Relaxed structures: BaMg2Zn2Si3

One point defect at a time was put into BaMg2Zn2Si3: Si-on-Mg antisite; Si vacancy (5-fold site); Zn vacancy. The perfect cell has 32 atoms. Its lattice was held, and the atoms relaxed.

A neutral Si-on-Mg antisite in BaMg2Zn2Si3 (P-4m2), 32-atom cell, relaxed in PBEsol:
32
Lattice="0 8.9067 0 -8.9067 0 0 4.4534 -4.4534 8.1587" pbc="T T T"
Ba -8.881 4.453 0.002
Ba -4.479 4.453 0.002
Si -6.68 2.217 1.181
Si -2.227 2.202 1.21
Si -6.68 6.69 1.181
Si -2.227 6.705 1.21
Zn -6.68 0 2.526
Zn -2.227 0 2.472
Zn -6.68 4.453 2.525
Zn -2.227 4.453 2.533
Mg -4.458 2.111 2.715
Mg 0.005 2.111 2.715
Mg -4.458 6.796 2.715
Mg 0.005 6.796 2.715
Si -4.446 4.453 4.016
Si -0.007 4.453 4.016
Si -4.78 0 4.356
Si 0.326 0 4.356
Mg -2.227 0 5.301
Mg -2.227 4.453 5.45
Mg 2.227 4.453 5.406
Zn -4.414 -2.288 5.579
Zn -0.039 -2.288 5.579
Zn -4.414 2.288 5.579
Zn -0.039 2.288 5.579
Si 2.227 0 5.793
Si -2.227 -2.205 6.922
Si 2.227 -2.192 6.923
Si -2.227 2.205 6.922
Si 2.227 2.192 6.923
Ba -4.435 4.453 8.068
Ba -0.019 4.453 8.068

A neutral Si vacancy (5-fold site) in BaMg2Zn2Si3 (P-4m2), 32-atom cell, relaxed in PBEsol:
{"group": "Imm2", "cell": {"a": 8.907, "b": 8.907, "c": 16.317}, "sites": [["Ba", "8e", 0.2498, 0.2479, 0.7504], ["Mg", "4c", 0.1967, 0.5, 0.5929], ["Mg", "4c", 0.2478, 0.5, 0.0846], ["Mg", "4d", 0, 0.2448, 0.4124], ["Mg", "4d", 0, 0.2589, 0.9146], ["Si", "2a", 0, 0, 0.1708], ["Si", "2a", 0, 0, 0.3197], ["Si", "2a", 0, 0, 0.6777], ["Si", "2a", 0, 0, 0.8261], ["Si", "2b", 0, 0.5, 0.1765], ["Si", "2b", 0, 0.5, 0.3236], ["Si", "2b", 0, 0.5, 0.819], ["Si", "8e", 0.2491, 0.2551, 0.5022], ["Zn", "4c", 0.2459, 0.5, 0.9046], ["Zn", "4c", 0.2494, 0, 0.9098], ["Zn", "4d", 0, 0.234, 0.5877], ["Zn", "4d", 0, 0.2472, 0.0932]]}

A neutral Zn vacancy in BaMg2Zn2Si3 (P-4m2), 32-atom cell, relaxed in PBEsol:
{"group": "Imm2", "cell": {"a": 8.907, "b": 8.907, "c": 16.317}, "sites": [["Ba", "4c", 0.2482, 0, 0.2507], ["Ba", "4c", 0.2485, 0, 0.7476], ["Mg", "2a", 0, 0, 0.4244], ["Mg", "2a", 0, 0, 0.9141], ["Mg", "2b", 0, 0.5, 0.4136], ["Mg", "2b", 0, 0.5, 0.911], ["Mg", "8e", 0.2429, 0.244, 0.5859], ["Si", "4c", 0.24, 0.5, 0.9968], ["Si", "4c", 0.2497, 0, 0.0018], ["Si", "4d", 0, 0.2479, 0.3234], ["Si", "4d", 0, 0.2501, 0.1759], ["Si", "4d", 0, 0.2502, 0.822], ["Si", "4d", 0, 0.2533, 0.6784], ["Zn", "2a", 0, 0, 0.0934], ["Zn", "2b", 0, 0.5, 0.089], ["Zn", "2b", 0, 0.5, 0.5968], ["Zn", "8e", 0.2484, 0.2512, 0.9069]]}
